Orthorhombic ScBN2 from first principles

This crystal was derived from AlBN2 (Pmma; itself made from BN by substitution) by replacing Al by Sc.

How was it computed?
VASP relaxed the cell in rev-vdW-DF2, with PBE PAW potentials (B, N, Sc_sv), a 520 eV cutoff, Gaussian smearing of 0.1 eV.

Computing times, on virtual CPUs of a shared server
Method | k-points | One run
rev-vdW-DF2 (VASP) | 6×14×8 | 4.1 min on 1 CPU
One run is the wall time to compute the 8-atom cell from scratch, at fixed geometry with those k-points, plus any analysis of its bands, orbitals and charges, which differs between methods.

An atom moved by 1.4 Å as the cell relaxed, so its bonds may not be those that it was built with. The cell's proportions changed by 63% as it relaxed. A machine-learned potential finds that this structure, once disturbed, distorts and gains at least 339 meV per atom. In rev-vdW-DF2, the conduction edge lies off the points of symmetry and was only roughly located, which at times puts the electron mass 10% or more off.

What does the calculation predict?
Property | rev-vdW-DF2
Band gap (eV) | 0.31
Formation energy (eV/atom) | −0.976
Volume per atom (Å³) | 9.99
Harmonic-mean electron mass (m_e) | 0.317
Harmonic-mean hole mass (m_e) | 0.60

In rev-vdW-DF2 the gap is indirect; the valence edge is mainly N p; the conduction edge is mainly B p and Sc d. Local-orbital vdW-DF in the program SIESTA disagrees on the band gap, giving 0.64 eV.

Where are the atoms?
The crystal is orthorhombic (Pmma). Its primitive cell in extended XYZ format, in Å:
8
Lattice="4.8235 0 0 0 2.8449 0 0 0 5.8267" pbc="T T T"
B 3.618 0 3.871
B 1.206 0 1.956
N 1.206 1.422 1.171
N 3.618 1.422 4.656
N 1.206 0 3.409
N 3.618 0 2.418
Sc 3.618 1.422 1.109
Sc 1.206 1.422 4.718

B has 3 N at 1.45 to 1.62 Å.